Relaxed structures: HfSiS

In HfSiS, every S atom was replaced by O, Se or Te. Each began in the structure of HfSiS, and the atoms and the lattice relaxed within its symmetry.

HfSiS (P4/nmm), relaxed in PBEsol (VASP):
{"group": "P4/nmm", "origin": 2, "cell": {"a": 3.495, "c": 7.935}, "sites": [["Hf", "2c", 0.25, 0.25, 0.7297], ["S", "2c", 0.25, 0.25, 0.3811], ["Si", "2a", 0.25, 0.75, 0]]}
